Relaxed structures: Mn3Pt

Biaxial strain was applied to Mn3Pt in the (110) plane. Positive strain is tensile. The atoms and the rest of the lattice relaxed, so that the only stress is the imposed one.

Mn3Pt (Pm-3m), spin-polarized, relaxed in AM05 (VASP):
{"group": "Pm-3m", "cell": {"a": 3.581}, "sites": [["Mn", "3c", 0, 0.5, 0.5], ["Pt", "1a", 0, 0, 0]]}

Mn3Pt (Pm-3m), +1% biaxial strain in the (110) plane, spin-polarized, relaxed in PBEsol (our DFT code) (doubtful):
{"group": "Cmmm", "cell": {"a": 5.131, "b": 5.164, "c": 3.628}, "sites": [["Mn", "2b", 0, 0.5, 0], ["Mn", "4f", 0.25, 0.25, 0.5], ["Pt", "2a", 0, 0, 0]]}

Mn3Pt (Pm-3m), +1% biaxial strain in the (110) plane, spin-polarized, relaxed in AM05 (VASP):
{"group": "Cmmm", "cell": {"a": 5.041, "b": 5.115, "c": 3.617}, "sites": [["Mn", "2b", 0, 0.5, 0], ["Mn", "4f", 0.25, 0.25, 0.5], ["Pt", "2a", 0, 0, 0]]}

Mn3Pt (Pm-3m), +3% biaxial strain in the (110) plane, spin-polarized, relaxed in PBEsol (our DFT code) (doubtful):
{"group": "Cmmm", "cell": {"a": 5.136, "b": 5.233, "c": 3.7}, "sites": [["Mn", "2b", 0, 0.5, 0], ["Mn", "4f", 0.25, 0.25, 0.5], ["Pt", "2a", 0, 0, 0]]}

Mn3Pt (Pm-3m), +3% biaxial strain in the (110) plane, spin-polarized, relaxed in AM05 (VASP):
{"group": "Cmmm", "cell": {"a": 4.999, "b": 5.217, "c": 3.689}, "sites": [["Mn", "2b", 0, 0.5, 0], ["Mn", "4f", 0.25, 0.25, 0.5], ["Pt", "2a", 0, 0, 0]]}

Mn3Pt (Pm-3m), +3% biaxial strain in the (110) plane, other dimensions held, spin-polarized, relaxed in PBEsol (our DFT code) (doubtful):
{"group": "Cmmm", "cell": {"a": 5.081, "b": 5.233, "c": 3.7}, "sites": [["Mn", "2b", 0, 0.5, 0], ["Mn", "4f", 0.25, 0.25, 0.5], ["Pt", "2a", 0, 0, 0]]}

Mn3Pt (Pm-3m), +3% biaxial strain in the (110) plane, other dimensions held, spin-polarized, relaxed in AM05 (VASP) (doubtful):
{"group": "Cmmm", "cell": {"a": 5.065, "b": 5.217, "c": 3.689}, "sites": [["Mn", "2b", 0, 0.5, 0], ["Mn", "4f", 0.25, 0.25, 0.5], ["Pt", "2a", 0, 0, 0]]}
